Monoclinic InGa3Te10 from first principles

This crystal was modelled from In2Te5 (Cc) by replacing 75% of the In by Ga in an ordered pattern.

How was it computed?
We optimised the atoms and lattice with plane-wave r2SCAN+D3(BJ) in our DFT code, keeping the symmetry. We then ran the hybrid HSE06+D3(BJ) (VASP) on the result.

Computing times, on virtual CPUs of a shared AMD EPYC server
Method | k-points | One run
r2SCAN+D3(BJ) (our DFT code) | 6×6×2 | 1.8 min on 2 CPUs
SCAN (VASP) | 6×6×2 | not given
mTASK (VASP) | 6×6×2 | not given
revPBE0 (VASP) | 3×3×1 | not given
HSE06+D3(BJ) (VASP) | 3×3×1 | not given
One run is the wall time to compute the 14-atom cell from scratch, at fixed geometry with those k-points, plus any analysis of its bands, orbitals and charges, which differs between methods.

Spin-orbit coupling is left out of the properties listed below, though the crystal holds Te.

Where are the atoms?
The crystal is monoclinic (Cm). Its primitive cell in POSCAR format:
InGa3Te10
1.0
-4.2024 -0.0001 -0.0206
-2.101 8.1432 -0.0916
0.0668 0.1323 -13.616
In Ga Te
1 3 10
Direct
0.9998 0.9994 0.0018
0.9979 0.0031 0.4971
0.6122 0.7744 0.8393
0.3867 0.2256 0.3416
0.9829 0.0331 0.3001
0.0161 0.9667 0.7923
0.6926 0.6136 0.4162
0.3035 0.3918 0.9151
0.1463 0.7063 0.5649
0.8439 0.3111 0.0705
0.2394 0.5202 0.2689
0.7579 0.4832 0.7663
0.4016 0.1957 0.5387
0.6115 0.7758 0.0379

What does the calculation predict?
Property | Method and value
Band gap (eV) | r2SCAN+D3(BJ) gives 0.86, HSE06+D3(BJ) gives 1.18
Formation energy (eV/atom) | r2SCAN+D3(BJ) gives −0.283
Volume per atom (Å³) | r2SCAN+D3(BJ) gives 33.28

In r2SCAN+D3(BJ) the gap is indirect; the valence edge is mainly Te p; the conduction edge is mainly Te p and Ga s. revPBE0 typically makes a semiconductor's gap 0.6 eV too wide. The hybrid revPBE0 in the program VASP disagrees on the band gap, giving 1.83 eV.

What is known of its stability?
At 0 K, r2SCAN+D3(BJ) finds no imaginary vibration at the zone centre. Its r2SCAN+D3(BJ) energy of mixing from In2Te5 and Ga2Te5 in the Cc structure is +5 meV/atom.